Computed properties of Co2Ni5 (Immm)

The starting structure is that of Ni (Fm-3m), with 2/7 of the Ni replaced by Co in one ordered arrangement.

PBEsol: plane-wave DFT (VASP), gave the structure
PET-OMat-S: machine-learned potential, relaxed for itself

Computing times, on virtual CPUs of a shared AMD EPYC server
Method | k-points | One run
PBEsol (VASP) | 15×15×15 | 5.1 min on 16 CPUs
PET-OMat-S | n/a | under 1 s on 1 CPU
One run is the wall time to compute the 7-atom cell from scratch, at fixed geometry with those k-points, plus any analysis of its bands, orbitals and charges, which differs between methods.

The density of states is a broadened average over interpolated bands, and can be 20% or more from the value at the Fermi level itself. The spins were started parallel, and another order may lie lower. The k-mesh alone can make changes of about 3% in the density of states, so its trend here is hardly resolved.

The crystal is orthorhombic (Immm). Its primitive cell in fractional coordinates:
a, b, c = 2.441, 3.468, 8.828 Å; α, β, γ = 101.33°, 97.95°, 90°
Co 0.2851 0.2851 0.5702
Co 0.7149 0.7149 0.4298
Ni 0.8565 0.8565 0.7131
Ni 0.1435 0.1435 0.2869
Ni 0.5718 0.5718 0.1435
Ni 0 0 0
Ni 0.4282 0.4282 0.8565

Property | PBEsol | PET-OMat-S
Formation energy (eV/atom) | −0.003 | −0.003
Spin moment per atom (μB) | 0.91 | n/a
Volume per atom (Å³) | 10.36 | 10.77
Bulk modulus (GPa) | n/a | 191
Density of states at E_F (states/eV per atom) | 1.27 | n/a

It has no band gap in PBEsol, and the states at the Fermi level are mainly Ni d and Co d.

At 0 K, PET-OMat-S finds no imaginary vibration in a supercell of 56 atoms.